Computed properties of Cs2WO4 (I-42m)

This crystal was derived from Rb2TeO4 (I-42m) by replacing Rb by Na, then replacing Te by W, then replacing Na by Cs.

How was it computed?
Our DFT code relaxed the cell in HSE06, with our DFT code's soft PAW datasets, plane waves to 420 eV, Gaussian smearing of 0.02 eV. That geometry also served for rMGGAC (VASP). A copy was also relaxed with r2SCAN (our DFT code) and the machine-learned potential MACE-MPA-0.

Computing times, on virtual CPUs of a shared AMD EPYC server
Method | k-points | One run
HSE06 (our DFT code) | 6×6×6 | 41 s on 6 CPUs
r2SCAN (our DFT code) | 6×6×6 | 66 s on 1 CPU
r2SCAN (our DFT code, second run) | 6×6×6 | 44 s on 1 CPU
rMGGAC (VASP) | 6×6×6 | not given
HSE12 (our DFT code) | 3×3×3 | 67 s on 1 CPU
HSE06+BSE (VASP) | 5×5×5 | not given
MACE-MPA-0 | n/a | under 1 s on 1 CPU
One run is the wall time to compute the 7-atom cell from scratch, at fixed geometry with those k-points, plus any analysis of its bands, orbitals and charges, which differs between methods. Semilocal runs correct the energies, forces and stresses of HSE12 (our DFT code) for a coarse k-mesh, and a single run's time leaves them out. The time of a method with +BSE in its name includes its semilocal bands and screening, but not the run whose gap it borrows.

Spin-orbit coupling is left out of the properties listed below, though the crystal holds W. rMGGAC is the meta-GGA MGGAC with a revised correlation, which also depends on the kinetic energy density.

Where are the atoms?
The crystal is tetragonal (I-42m). Its primitive cell in extended XYZ format, in Å:
7
Lattice="-3.4574 3.4574 4.896 3.4574 -3.4574 4.896 3.4574 3.4574 -4.896" pbc="T T T"
O 1.028 1.028 1.018
O -2.429 2.429 3.878
O 2.429 2.429 5.914
O 2.429 -2.429 3.878
Cs 0 3.457 2.448
Cs 3.457 0 2.448
W 0 0 0

Cs has 4 O at 3.00 Å; W has 4 O at 1.78 Å.

What is known of its stability?
At 0 K, HSE06 finds no imaginary vibration at the zone centre, though r2SCAN in our DFT code finds a vibration that is very soft or unstable.

What does the calculation predict?
Property | Method and value
Band gap (eV) | HSE06 gives 5.61, r2SCAN gives 4.84, rMGGAC gives 5.25
Formation energy (eV/atom) | HSE06 gives −2.167, r2SCAN gives −2.309
Volume per atom (Å³) | HSE06 gives 33.44, r2SCAN gives 32.99, MACE-MPA-0 gives 33.63
Bulk modulus (GPa) | MACE-MPA-0 gives 11
Harmonic-mean electron mass (m_e) | r2SCAN gives 0.625, rMGGAC gives 0.657
Shear modulus (GPa) | MACE-MPA-0 gives 3

In HSE06 the gap is nearly direct. mBJ in the program VASP has no result, as it failed a test of convergence. Excitons were added by the Bethe-Salpeter equation (HSE06+BSE, in VASP), on r2SCAN bands moved rigidly to the gap of HSE06. In tests, such excitons' binding energies lay 10 to 90% above those of published calculations. The ions are held still. In a polar crystal their screening weakens the real binding, at times severalfold if it is well under 1 eV. The equation's k-mesh and limited bands can put its refractive index 5% off, or 10% near the absorption edge. HSE06's gap is often 1 to 3 eV too narrow in a wide-gap crystal, and about 1 eV in a thin film, which puts the excitons too low by as much, and an index up to 15% too high. In HSE06+BSE, the lowest direct exciton's binding energy is 2.65 eV, the lowest bright exciton's energy is 3.24 eV and the mean refractive index at 589 nm is 1.57. The binding energy counts from the smallest direct gap, and that exciton is dark or weak.